Relaxed structures: TaNbP2

The Ta and Nb atoms of TaNbP2 were arranged in different patterns on the sites that they share. All patterns used one cell of 16 atoms with 8 of these sites, and the atoms and the lattice relaxed.

TaNbP2 (P1), Imm2 order, relaxed in PBEsol (Quantum ESPRESSO):
16
Lattice="-1.6523 -1.6565 -5.6585 6.612 -0.0014 -0.0009 -0.0014 -6.6319 0.001" pbc="T T T"
P 1.655 -4.97 -4.724
P 4.961 -4.971 -4.725
P 1.656 -1.654 -4.725
P 4.962 -1.655 -4.725
Nb 0.003 -4.971 -2.828
Nb 3.309 -4.972 -2.829
Nb 0.003 -1.655 -2.829
Nb 3.309 -1.656 -2.829
P 1.655 -6.629 -1.891
P 4.961 -6.63 -1.891
P 1.655 -3.313 -1.891
P 4.961 -3.314 -1.892
Ta 1.654 -4.971 -0.001
Ta 4.96 -4.972 -0.001
Ta 1.655 -1.655 -0.001
Ta 4.961 -1.656 -0.002

TaNbP2 (P1), Cm order, relaxed in PBEsol (Quantum ESPRESSO):
16
Lattice="-1.6546 -1.6543 -5.6575 6.6208 -0.0014 -0.0008 -0.0014 -6.624 0.0013" pbc="T T T"
Nb 0.002 -3.306 -5.657
Nb 3.313 -3.307 -5.657
P 1.657 -4.964 -4.718
P 4.968 -4.965 -4.718
P 1.658 -1.652 -4.727
P 4.968 -1.652 -4.727
Ta 0.002 -4.968 -2.825
Ta 3.313 -4.968 -2.825
Nb 0.003 -1.651 -2.832
Nb 3.314 -1.652 -2.832
P 1.657 -6.621 -1.891
P 4.967 -6.622 -1.891
P 1.658 -3.31 -1.894
P 4.968 -3.311 -1.895
Ta 1.656 -4.966 -0.001
Ta 4.967 -4.967 -0.002
